Relaxed structures: CsNa2Bi

One point defect at a time was put into CsNa2Bi: Bi-on-Na antisite; Bi vacancy; H interstitial. The perfect cell has 32 atoms. Its lattice was held, and the atoms relaxed.

A neutral Bi-on-Na antisite in CsNa2Bi (R-3m), 32-atom cell, relaxed in r2SCAN:
{"group": "R3m", "cell": {"a": 10.914, "c": 38.331}, "sites": [["Bi", "3a", 0, 0, 0.0936], ["Bi", "3a", 0, 0, 0.2537], ["Bi", "3a", 0, 0, 0.7414], ["Bi", "9b", 0.1668, 0.3335, 0.5839], ["Bi", "9b", 0.1721, 0.3443, 0.0868], ["Cs", "3a", 0, 0, 0.5031], ["Cs", "3a", 0, 0, 0.9944], ["Cs", "9b", 0.0036, 0.5018, 0.0002], ["Cs", "9b", 0.1869, 0.3738, 0.8327], ["Na", "3a", 0, 0, 0.4008], ["Na", "3a", 0, 0, 0.6017], ["Na", "3a", 0, 0, 0.8949], ["Na", "9b", 0.0032, 0.5016, 0.5982], ["Na", "9b", 0.1676, 0.3353, 0.2362], ["Na", "9b", 0.1699, 0.3397, 0.7316], ["Na", "9b", 0.1739, 0.3479, 0.4359]]}

A neutral Bi-on-Na antisite in CsNa2Bi (R-3m), 32-atom cell, relaxed in PBEsol:
{"group": "R3m", "cell": {"a": 10.866, "c": 36.888}, "sites": [["Bi", "3a", 0, 0, 0.2599], ["Bi", "3a", 0, 0, 0.7454], ["Bi", "3a", 0, 0, 0.9059], ["Bi", "9b", 0.0005, 0.5002, 0.7497], ["Bi", "9b", 0.0086, 0.5043, 0.2466], ["Cs", "3a", 0, 0, 0.0071], ["Cs", "3a", 0, 0, 0.4964], ["Cs", "9b", 0.0435, 0.5218, 0.5003], ["Cs", "9b", 0.1699, 0.3397, 0.3328], ["Na", "3a", 0, 0, 0.1089], ["Na", "3a", 0, 0, 0.3946], ["Na", "3a", 0, 0, 0.6009], ["Na", "9b", 0.0031, 0.5016, 0.099], ["Na", "9b", 0.0053, 0.5026, 0.6045], ["Na", "9b", 0.017, 0.5085, 0.8943], ["Na", "9b", 0.1684, 0.3369, 0.7332]]}

A neutral Bi vacancy in CsNa2Bi (R-3m), 32-atom cell, spin-polarized, relaxed in r2SCAN:
{"group": "R-3m", "cell": {"a": 10.914, "c": 38.331}, "sites": [["Bi", "3a", 0, 0, 0], ["Bi", "9d", 0, 0.5, 0.5], ["Bi", "9e", 0, 0.5, 0], ["Cs", "6c", 0, 0, 0.2559], ["Cs", "18h", 0.0316, 0.5158, 0.7487], ["Na", "6c", 0, 0, 0.1563], ["Na", "6c", 0, 0, 0.3582], ["Na", "18h", 0.0024, 0.5012, 0.1465], ["Na", "18h", 0.0065, 0.5032, 0.3472]]}

A neutral Bi vacancy in CsNa2Bi (R-3m), 32-atom cell, spin-polarized, relaxed in PBEsol:
{"group": "R-3m", "cell": {"a": 10.866, "c": 36.888}, "sites": [["Bi", "3b", 0, 0, 0.5], ["Bi", "9d", 0, 0.5, 0.5], ["Bi", "9e", 0, 0.5, 0], ["Cs", "6c", 0, 0, 0.2458], ["Cs", "18h", 0.0297, 0.5149, 0.2487], ["Na", "6c", 0, 0, 0.1426], ["Na", "6c", 0, 0, 0.346], ["Na", "18h", 0.0029, 0.5014, 0.6453], ["Na", "18h", 0.0057, 0.5029, 0.85]]}

A neutral H interstitial in CsNa2Bi (R-3m), 32-atom cell, relaxed in r2SCAN:
33
Lattice="5.457 9.4518 0 5.457 -9.4518 0 -5.457 -3.1506 -12.7769" pbc="T T T"
Cs -0.083 -3.519 -12.475
Na -0.083 3.285 -11.07
Bi -0.083 0.044 -10.605
Na -2.812 -1.607 -10.341
Na 2.647 -1.607 -10.341
Na -0.083 -6.22 -9.752
Bi 2.642 -4.688 -9.488
Bi 5.374 0.03 -9.535
Bi 2.65 4.764 -9.488
Na 2.846 -7.887 -9.185
Na 5.374 -3.183 -9.158
Na 2.445 1.564 -9.185
Na -0.083 -2.586 -8.454
Cs 5.374 -6.288 -6.631
H -0.083 -1.552 -6.395
Cs 2.978 -1.575 -6.387
Cs 7.771 -1.575 -6.387
Cs 5.374 3.124 -6.143
Na -0.083 -0.549 -4.325
Na 2.446 -4.72 -3.599
Na 5.374 0.034 -3.61
Na 2.846 4.732 -3.599
Bi 2.641 1.536 -3.28
Bi 8.108 1.536 -3.28
Bi 5.374 -3.182 -3.243
Na 5.374 -6.382 -3.017
Na 2.645 -1.547 -2.443
Na 8.104 -1.547 -2.443
Bi 5.374 6.255 -2.193
Na 5.374 3.017 -1.688
Cs 5.374 -9.093 -0.301
Cs 3.052 -4.724 -0.002
Cs 7.696 -4.724 -0.002

A neutral H interstitial in CsNa2Bi (R-3m), 32-atom cell, relaxed in PBEsol:
33
Lattice="5.4329 9.4101 0 5.4329 -9.4101 0 -5.4329 -3.1367 -12.2962" pbc="T T T"
Cs -0.082 -3.504 -12.017
Na -0.082 3.281 -10.738
Bi -0.082 0.046 -10.244
Na -2.801 -1.606 -10.029
Na 2.637 -1.606 -10.029
Na -0.082 -6.215 -9.469
Bi 5.351 0.022 -9.165
Bi 2.622 -4.673 -9.14
Bi 2.646 4.737 -9.14
Na 2.851 -7.865 -8.754
Na 5.351 -3.176 -8.764
Na 2.417 1.545 -8.754
Na -0.082 -2.65 -8.124
Cs 5.351 -6.175 -6.363
H -0.082 -1.545 -6.153
Cs 2.935 -1.564 -6.148
Cs 7.767 -1.564 -6.148
Cs 5.351 3.019 -5.934
Na -0.082 -0.471 -4.169
Na 2.417 -4.685 -3.551
Na 2.851 4.725 -3.551
Na 5.351 0.038 -3.519
Bi 5.351 -3.16 -3.136
Bi 2.623 1.537 -3.144
Bi 8.078 1.537 -3.144
Na 5.351 -6.332 -2.822
Na 2.636 -1.536 -2.272
Na 8.065 -1.536 -2.272
Bi 5.351 6.227 -2.062
Na 5.351 2.991 -1.553
Cs 5.351 -9.048 -0.275
Cs 3.036 -4.706 -0.003
Cs 7.665 -4.706 -0.003
